Relaxed structures: LiAg2PCl6

In LiAg2PCl6, every Li atom was replaced by Na, K or Cu. Each began in the structure of LiAg2PCl6, and the atoms and the lattice relaxed within its symmetry.

LiAg2PCl6 (R3), relaxed in r2SCAN+D3(BJ) (VASP):
{"group": "R3", "cell": {"a": 6.971, "c": 22.355}, "sites": [["Ag", "3a", 0, 0, 0.423], ["Ag", "3a", 0, 0, 0.7024], ["Cl", "9b", 0.0026, 0.6438, 0.7026], ["Cl", "9b", 0.079, 0.3979, 0.234], ["Li", "3a", 0, 0, 0.0457], ["P", "3a", 0, 0, 0.5273]]}

LiAg2PCl6 (R3), relaxed in rev-vdW-DF2 (VASP):
{"group": "R3", "cell": {"a": 7.048, "c": 22.165}, "sites": [["Ag", "3a", 0, 0, 0.4182], ["Ag", "3a", 0, 0, 0.7073], ["Cl", "9b", 0.0073, 0.6502, 0.7035], ["Cl", "9b", 0.0813, 0.3954, 0.2329], ["Li", "3a", 0, 0, 0.0484], ["P", "3a", 0, 0, 0.5253]]}

NaAg2PCl6 (R3), unstable to distortion according to a learned potential, relaxed in rev-vdW-DF2 (VASP):
{"group": "R3", "cell": {"a": 7.1, "c": 19.388}, "sites": [["Ag", "3a", 0, 0, 0.374], ["Ag", "3a", 0, 0, 0.716], ["Cl", "9b", 0.0354, 0.67, 0.7074], ["Cl", "9b", 0.0819, 0.3922, 0.222], ["Na", "3a", 0, 0, 0.124], ["P", "3a", 0, 0, 0.5061]]}

KAg2PCl6 (R3), unstable to distortion according to a learned potential, relaxed in r2SCAN+D3(BJ) (VASP) (doubtful):
{"group": "R3", "cell": {"a": 7.271, "c": 19.963}, "sites": [["Ag", "3a", 0, 0, 0.2938], ["Ag", "3a", 0, 0, 0.614], ["Cl", "9b", 0.0001, 0.6846, 0.9647], ["Cl", "9b", 0.0867, 0.4081, 0.1103], ["K", "3a", 0, 0, 0.8686], ["P", "3a", 0, 0, 0.4905]]}

KAg2PCl6 (R3), unstable to distortion according to a learned potential, relaxed in rev-vdW-DF2 (VASP):
{"group": "R3", "cell": {"a": 7.268, "c": 19.725}, "sites": [["Ag", "3a", 0, 0, 0.289], ["Ag", "3a", 0, 0, 0.6229], ["Cl", "9b", 0.0014, 0.6878, 0.9625], ["Cl", "9b", 0.0901, 0.3987, 0.1119], ["K", "3a", 0, 0, 0.8628], ["P", "3a", 0, 0, 0.4938]]}

KAg2PCl6 (R3), unstable to distortion according to a learned potential, relaxed in HSE06+D3 (VASP):
{"group": "R3", "cell": {"a": 7.499, "c": 20.717}, "sites": [["Ag", "3a", 0, 0, 0.3818], ["Ag", "3a", 0, 0, 0.7131], ["Cl", "9b", 0.0034, 0.669, 0.7073], ["Cl", "9b", 0.0082, 0.2468, 0.5539], ["K", "3a", 0, 0, 0.1207], ["P", "3a", 0, 0, 0.5091]]}

CuAg2PCl6 (R3), unstable to distortion according to a learned potential, relaxed in rev-vdW-DF2 (VASP):
{"group": "R3", "cell": {"a": 6.917, "c": 22.646}, "sites": [["Ag", "3a", 0, 0, 0.4252], ["Ag", "3a", 0, 0, 0.7058], ["Cl", "9b", 0.0004, 0.6396, 0.701], ["Cl", "9b", 0.0692, 0.3971, 0.2354], ["Cu", "3a", 0, 0, 0.0392], ["P", "3a", 0, 0, 0.5289]]}

CuAg2PCl6 (R3), unstable to distortion according to a learned potential, relaxed in HSE06+D3 (VASP):
{"group": "R3", "cell": {"a": 7.041, "c": 23.012}, "sites": [["Ag", "3a", 0, 0, 0.2897], ["Ag", "3a", 0, 0, 0.5795], ["Cl", "9b", 0.0154, 0.2651, 0.4363], ["Cl", "9b", 0.0251, 0.6833, 0.6274], ["Cu", "3a", 0, 0, 0.9567], ["P", "3a", 0, 0, 0.4748]]}
